Relaxed structures: Ga2Al2N3As

Films of Ga2Al2N3As with (010) faces were cut to different thicknesses. Each has the bulk's composition, and bare surfaces. Indices refer to the conventional cell of the ordered crystal (Cm). The in-plane lattice was held at the bulk's, and all atoms relaxed.

The (010) surface of Ga2Al2N3As (Cm), 5.1 Å film, relaxed in PBE:
24
Lattice="11.0975 -0.0003 0 -0.0702 5.8924 0 0 0 16.3791" pbc="T T F"
As 7.646 4.546 5.858
Al 3.021 0.709 6.582
N 1.863 5.153 6.584
Ga 8.401 0.799 6.73
N 4.817 0.871 6.689
N 10.258 0.951 6.653
Ga 5.515 5.043 6.752
Al 0.041 5.272 6.83
Al 5.434 1.928 8.19
N 7.535 1.925 8.19
As 2.027 2.132 8.19
Ga 10.793 2.063 8.19
Al 8.362 3.738 8.19
N 4.78 3.872 8.19
N 10.323 4.056 8.19
Ga 2.723 4.303 8.19
Al 0.041 5.272 9.55
Ga 8.401 0.799 9.649
Ga 5.515 5.043 9.627
N 4.817 0.871 9.69
N 10.258 0.951 9.726
Al 3.021 0.709 9.797
N 1.863 5.153 9.795
As 7.646 4.546 10.522

The (010) surface of Ga2Al2N3As (Cm), 6.8 Å film, relaxed in PBE:
32
Lattice="11.0975 -0.0003 0 -0.0702 5.8924 0 0 0 18.0687" pbc="T T F"
As 7.611 4.69 5.607
Al 3.03 0.672 6.718
N 1.882 5.114 6.702
N 4.815 0.845 6.816
Ga 8.37 0.775 6.808
N 10.239 0.855 6.825
Ga 5.577 5.041 6.805
Al 0.075 5.22 6.99
Al 8.435 3.745 7.798
Al 5.454 2.006 8.136
N 7.541 2.053 8.074
N 4.756 3.892 8.133
Ga 10.83 2.024 8.212
N 10.342 3.971 8.15
Ga 2.753 4.212 8.188
As 2.057 2.02 8.365
As 7.571 4.966 9.704
N 10.34 0.946 9.935
N 4.829 1.025 9.918
Ga 8.337 1.265 9.881
Ga 5.247 4.97 9.857
Al 10.968 4.952 9.932
N 1.957 5 9.995
Al 2.922 0.799 10.271
Al 5.658 2.274 11.078
N 4.655 3.802 11.244
Ga 0.063 2.095 11.264
Ga 2.787 3.722 11.261
N 10.328 3.791 11.252
N 7.466 2.168 11.367
Al 8.544 3.618 11.351
As 2.097 1.744 12.462

The (010) surface of Ga2Al2N3As (Cm), 8.4 Å film, relaxed in PBE:
40
Lattice="11.0975 -0.0003 0 -0.0702 5.8924 0 0 0 19.7583" pbc="T T F"
As 7.615 4.621 5.695
Al 3.082 0.628 6.559
N 1.893 5.105 6.638
Ga 8.369 0.741 6.85
N 4.854 0.806 6.841
N 10.224 0.852 6.822
Ga 5.596 4.999 6.895
Al 0.095 5.237 6.978
Al 8.436 3.727 7.895
As 2.044 2.078 8.02
Al 5.463 1.955 8.223
N 7.539 2.016 8.151
Ga 10.831 2.016 8.235
N 4.757 3.861 8.241
N 10.355 4.003 8.22
Ga 2.734 4.248 8.202
Al 2.96 0.888 9.879
N 4.888 1.036 9.879
N 10.288 1.041 9.879
Ga 8.287 1.24 9.879
As 7.621 4.842 9.879
Ga 5.275 4.911 9.879
Al 10.906 4.997 9.879
N 1.97 5.099 9.879
Al 5.463 1.955 11.535
Ga 10.831 2.016 11.523
N 4.757 3.861 11.518
N 10.355 4.003 11.538
N 7.539 2.016 11.608
Ga 2.734 4.248 11.557
As 2.044 2.078 11.738
Al 8.436 3.727 11.863
Al 0.095 5.237 12.78
Ga 8.369 0.741 12.908
N 4.854 0.806 12.917
N 10.224 0.852 12.936
Ga 5.596 4.999 12.863
N 1.893 5.105 13.12
Al 3.082 0.628 13.199
As 7.615 4.621 14.063
